Relaxed structures: Cs

In pure Cs, one Cs atom in 36 was replaced by Rb or Ba. All runs used one cell of 36 atoms, in which the atoms and the lattice relaxed.

Cs (P63/mmc), relaxed in PBE (Quantum ESPRESSO):
{"group": "P6_3/mmc", "cell": {"a": 5.562, "c": 8.809}, "sites": [["Cs", "2d", "1/3", "2/3", 0.75]]}

Rb substituting for Cs in Cs (P63/mmc), 1 in 36, relaxed in PBE (Quantum ESPRESSO):
{"group": "P-6m2", "cell": {"a": 16.7, "c": 17.493}, "sites": [["Cs", "1b", 0, 0, 0.5], ["Cs", "1c", "1/3", "2/3", 0], ["Cs", "1d", "1/3", "2/3", 0.5], ["Cs", "1e", "2/3", "1/3", 0], ["Cs", "1f", "2/3", "1/3", 0.5], ["Cs", "6l", 0.3316, 0.0012, 0], ["Cs", "6m", 0.0008, 0.333, 0.5], ["Cs", "6n", 0.1096, 0.2192, 0.2476], ["Cs", "6n", 0.1107, 0.5554, 0.2492], ["Cs", "6n", 0.4448, 0.2224, 0.2505], ["Rb", "1a", 0, 0, 0]]}

Ba substituting for Cs in Cs (P63/mmc), 1 in 36, relaxed in PBE (Quantum ESPRESSO) (doubtful):
{"group": "P-6m2", "cell": {"a": 16.576, "c": 17.476}, "sites": [["Ba", "1a", 0, 0, 0], ["Cs", "1b", 0, 0, 0.5], ["Cs", "1c", "1/3", "2/3", 0], ["Cs", "1d", "1/3", "2/3", 0.5], ["Cs", "1e", "2/3", "1/3", 0], ["Cs", "1f", "2/3", "1/3", 0.5], ["Cs", "6l", 0.3263, 0.0006, 0], ["Cs", "6m", 0.0016, 0.3331, 0.5], ["Cs", "6n", 0.1085, 0.2169, 0.2436], ["Cs", "6n", 0.1108, 0.5554, 0.2481], ["Cs", "6n", 0.4434, 0.2217, 0.2494]]}
